Tetragonal Ba2Au from first principles

The starting structure is a calculated one from the Alexandria database (agm003199996).

The geometry is from r2SCAN (our DFT code, 500 eV cutoff) under symmetry constraints. Single-point runs followed with the hybrid HSE06 (our DFT code). Values from PBEsol (our DFT code) and the machine-learned potential PET-MAD-S 1.6 follow a separate relaxation.

Computing times, on virtual CPUs of a shared AMD EPYC server
Method | k-points | One run
r2SCAN (our DFT code) | 7×7×7 | 54 s on 1 CPU
r2SCAN (VASP) | 7×7×7 | not given
PBEsol (our DFT code) | 7×7×7 | 35 s on 1 CPU
r2SCAN+rVV10 (our DFT code) | 7×7×7 | 32 s on 1 CPU
HSE06 (our DFT code) | 7×7×7 | 55 s on 12 CPUs
HSEsol (our DFT code) | 7×7×7 | 47 s on 12 CPUs
PET-MAD-S 1.6 | n/a | under 1 s on 1 CPU
One run is the wall time to compute the 6-atom cell from scratch, at fixed geometry with those k-points, plus any analysis of its bands, orbitals and charges, which differs between methods.

HSE06 tends to make a metal's bands too wide and its moments too large, so a GGA is often nearer to measurement. The density of states is a broadened average over interpolated bands, and can be 20% or more from the value at the Fermi level itself.

Tetragonal, I4/mcm (No. 140), with a = 7.970 Å, c = 7.761 Å
Ba 8h (0.298, 0.202, 0)
Au 4a (0, 0, 1/4)

Property | r2SCAN | HSE06 | PBEsol | PET-MAD-S 1.6
Formation energy (eV/atom) | −0.521 | n/a | −0.450 | −0.563
Volume per atom (Å³) | 41.09 | n/a | 38.41 | 40.80
Bulk modulus (GPa) | n/a | n/a | 23 | 24
Density of states at E_F (states/eV per atom) | 0.97 | 0.85 | 1.09 | n/a
Shear modulus (GPa) | n/a | n/a | 8 | 12
Debye temperature from elasticity (K) | n/a | n/a | 108 | 130
Highest phonon at Γ (cm⁻¹) | n/a | n/a | 90 | 93

It has no band gap in r2SCAN. It has none in HSE06 or HSEsol either.

At 0 K, PBEsol finds no imaginary vibration at the zone centre.